Computed properties of Ir4SiGe3 (I4mm)

Ir4SiGe3 was built from NiSi (Pmmn) by replacing 75% of the Si by Ge in an ordered pattern, then replacing Ni by Ir.

We optimised the atoms and lattice with plane-wave PBE in VASP, keeping the symmetry. We then ran r2SCAN (VASP) on the result. For comparison we relaxed it with the machine-learned potential MACE-MPA-0.

Computing times, on virtual CPUs of a shared server
Method | k-points | One run
PBE (VASP) | 9×9×9 | 1.7 min on 4 CPUs
r2SCAN (VASP) | 9×9×9 | 9.4 min on 2 CPUs
MACE-MPA-0 | n/a | under 1 s on 1 CPU
One run is the wall time to compute the 8-atom cell from scratch, at fixed geometry with those k-points, plus any analysis of its bands, orbitals and charges, which differs between methods.

A machine-learned potential finds that this structure, once disturbed, distorts and gains at least 68 meV per atom. The density of states is a broadened average over interpolated bands, and can be 20% or more from the value at the Fermi level itself.

The crystal is tetragonal, I4mm (No. 107), with a = 4.787 Å, c = 10.597 Å. Its sites are Ge 4b (0, 1/2, 0.0801), 2a (0, 0, 0.4206); Si 2a (0, 0, 0.9170); Ir 4b (0, 1/2, 0.3431), 2a (0, 0, 0.1532), 2a (0, 0, 0.6628).

At 0 K, MACE-MPA-0 finds it unstable against strain.

Formation energy (eV/atom): PBE gives −0.139, MACE-MPA-0 gives −0.193
Volume per atom (Å³): PBE gives 15.17, MACE-MPA-0 gives 15.17
Density of states at E_F (states/eV per atom): PBE gives 0.75, r2SCAN gives 0.68

It has no band gap in PBE, and the states at the Fermi level are mainly Ir d.